Relaxed structures: Sc3ZnN

Films of Sc3ZnN with (10-10) faces were cut to different thicknesses. Each has the bulk's composition, and bare surfaces. Indices refer to the conventional cell of the ordered crystal (R-3c). The in-plane lattice was held at the bulk's, and all atoms relaxed.

The (10-10) surface of Sc3ZnN (R-3c), 3.5 Å film, relaxed in r2SCAN:
20
Lattice="6.1786 0 0 0 15.1763 0 0 0 16.013" pbc="T T F"
Sc 3.927 5.917 6.532
Sc 2.251 13.505 6.532
Sc 5.393 0.986 7.053
Sc 0.785 8.574 7.053
Zn 2.545 0.998 7.481
Sc 0.696 4.174 7.52
Zn 3.634 8.586 7.481
Sc 5.482 11.763 7.52
N 2.608 5.003 7.719
N 3.57 12.591 7.719
N 5.698 2.586 8.293
N 0.481 10.174 8.293
Sc 3.785 3.414 8.493
Zn 5.634 6.59 8.532
Sc 2.393 11.002 8.493
Zn 0.544 14.178 8.532
Sc 2.304 6.603 8.96
Sc 3.875 14.191 8.96
Sc 0.838 1.671 9.481
Sc 5.341 9.259 9.481

The (10-10) surface of Sc3ZnN (R-3c), 3.5 Å film, relaxed in PBEsol:
20
Lattice="6.1279 0 0 0 15.0647 0 0 0 16.013" pbc="T T F"
Sc 3.883 5.849 6.531
Sc 2.245 13.381 6.531
Sc 5.345 0.96 7.057
Sc 0.782 8.492 7.057
Zn 2.499 0.98 7.493
Sc 0.672 4.149 7.519
Zn 3.629 8.513 7.493
Sc 5.456 11.681 7.519
N 2.56 4.973 7.721
N 3.568 12.505 7.721
N 5.624 2.56 8.292
N 0.504 10.092 8.292
Sc 3.735 3.383 8.494
Zn 5.563 6.552 8.52
Sc 2.392 10.916 8.494
Zn 0.565 14.085 8.52
Sc 2.281 6.573 8.956
Sc 3.846 14.105 8.956
Sc 0.819 1.683 9.482
Sc 5.308 9.216 9.482

The (10-10) surface of Sc3ZnN (R-3c), 5.3 Å film, relaxed in r2SCAN:
30
Lattice="6.1786 0 0 0 15.1763 0 0 0 17.7819" pbc="T T F"
Sc 4.242 6.026 6.393
Sc 1.937 13.614 6.393
Zn 2.825 1.125 7.054
Zn 3.354 8.713 7.054
N 2.908 4.96 7.3
N 3.271 12.548 7.3
Sc 5.941 1.038 7.356
Sc 1.17 3.852 7.446
Sc 0.237 8.626 7.356
Sc 5.009 11.44 7.446
Sc 4.225 3.527 8.217
Sc 1.954 11.115 8.217
N 0 2.529 8.891
Sc 2.45 6.323 8.891
Zn 5.741 6.323 8.891
N 0 10.118 8.891
Zn 0.438 13.912 8.891
Sc 3.728 13.912 8.891
Sc 1.954 1.532 9.565
Sc 4.225 9.12 9.565
Sc 5.009 1.207 10.336
Sc 1.17 8.795 10.336
Sc 0.237 4.021 10.426
Sc 5.941 11.609 10.426
N 3.271 0.099 10.482
N 2.908 7.687 10.482
Zn 3.354 3.933 10.728
Zn 2.825 11.522 10.728
Sc 4.242 6.621 11.389
Sc 1.937 14.209 11.389

The (10-10) surface of Sc3ZnN (R-3c), 5.3 Å film, relaxed in PBEsol:
30
Lattice="6.1279 0 0 0 15.0647 0 0 0 17.7819" pbc="T T F"
Sc 4.227 5.969 6.412
Sc 1.901 13.501 6.412
Zn 2.804 1.098 7.089
Zn 3.324 8.63 7.089
N 2.882 4.921 7.304
N 3.245 12.453 7.304
Sc 5.894 1.014 7.372
Sc 0.234 8.546 7.372
Sc 1.15 3.823 7.462
Sc 4.978 11.356 7.462
Sc 4.185 3.473 8.212
Sc 1.943 11.005 8.212
N 0 2.511 8.891
Sc 2.443 6.277 8.891
Zn 5.674 6.277 8.891
N 0 10.043 8.891
Zn 0.454 13.809 8.891
Sc 3.685 13.809 8.891
Sc 1.943 1.549 9.57
Sc 4.185 9.081 9.57
Sc 4.978 1.198 10.32
Sc 1.15 8.73 10.32
Sc 0.234 4.008 10.41
Sc 5.894 11.54 10.41
N 3.245 0.101 10.478
N 2.882 7.633 10.478
Zn 3.324 3.924 10.693
Zn 2.804 11.456 10.693
Sc 4.227 6.585 11.37
Sc 1.901 14.118 11.37

The (10-10) surface of Sc3ZnN (R-3c), 7.1 Å film, relaxed in r2SCAN:
40
Lattice="6.1786 0 0 0 15.1763 0 0 0 19.5509" pbc="T T F"
Sc 4.088 6.385 6.5
Sc 2.09 13.974 6.5
Zn 2.98 1.457 6.948
Zn 3.198 9.045 6.948
Sc 5.699 1.033 7.281
Sc 0.479 8.621 7.281
Sc 1.278 3.864 7.41
N 2.951 5.069 7.377
Sc 4.9 11.452 7.41
N 3.227 12.657 7.377
Sc 4.333 3.734 8.279
Sc 1.845 11.322 8.279
Zn 5.923 6.224 8.664
Zn 0.255 13.812 8.664
N 0.012 2.48 8.755
N 6.166 10.068 8.755
Sc 2.542 6.281 9.083
Sc 3.637 13.869 9.083
Sc 1.842 1.243 9.302
Sc 4.337 8.831 9.302
Sc 4.931 1.286 10.249
Sc 1.248 8.874 10.249
Sc 0.547 3.837 10.468
Sc 5.631 11.425 10.468
N 3.101 0.05 10.796
N 3.077 7.638 10.796
Zn 3.345 3.894 10.886
Zn 2.834 11.482 10.886
Sc 4.935 6.383 11.272
Sc 1.244 13.972 11.272
Sc 1.811 6.253 12.141
Sc 4.368 13.842 12.141
N 0.138 5.049 12.174
N 6.04 12.637 12.174
Sc 2.61 1.497 12.27
Sc 3.568 9.085 12.27
Zn 6.069 1.073 12.603
Zn 0.109 8.661 12.603
Sc 5.18 3.732 13.051
Sc 0.999 11.32 13.051

The (10-10) surface of Sc3ZnN (R-3c), 7.1 Å film, relaxed in PBEsol:
40
Lattice="6.1279 0 0 0 15.0647 0 0 0 19.5509" pbc="T T F"
Sc 4.067 6.32 6.516
Sc 2.061 13.853 6.516
Zn 2.949 1.429 6.98
Zn 3.179 8.961 6.98
Sc 5.665 1.007 7.3
Sc 0.463 8.539 7.3
Sc 1.259 3.822 7.43
N 2.928 5.023 7.388
Sc 4.869 11.354 7.43
N 3.2 12.555 7.388
Sc 4.298 3.692 8.291
Sc 1.83 11.224 8.291
Zn 5.864 6.163 8.686
Zn 0.264 13.696 8.686
N 0.015 2.46 8.761
N 6.113 9.992 8.761
Sc 2.515 6.231 9.088
Sc 3.613 13.764 9.088
Sc 1.829 1.238 9.318
Sc 4.298 8.77 9.318
Sc 4.893 1.273 10.233
Sc 1.234 8.805 10.233
Sc 0.549 3.812 10.463
Sc 5.579 11.344 10.463
N 3.079 0.051 10.79
N 3.049 7.583 10.79
Zn 3.327 3.88 10.865
Zn 2.8 11.412 10.865
Sc 4.894 6.351 11.26
Sc 1.234 13.883 11.26
Sc 1.805 6.221 12.121
Sc 4.323 13.753 12.121
N 0.136 5.021 12.163
N 5.992 12.553 12.163
Sc 2.601 1.504 12.251
Sc 3.527 9.036 12.251
Zn 6.013 1.082 12.571
Zn 0.115 8.614 12.571
Sc 5.125 3.723 13.035
Sc 1.003 11.255 13.035
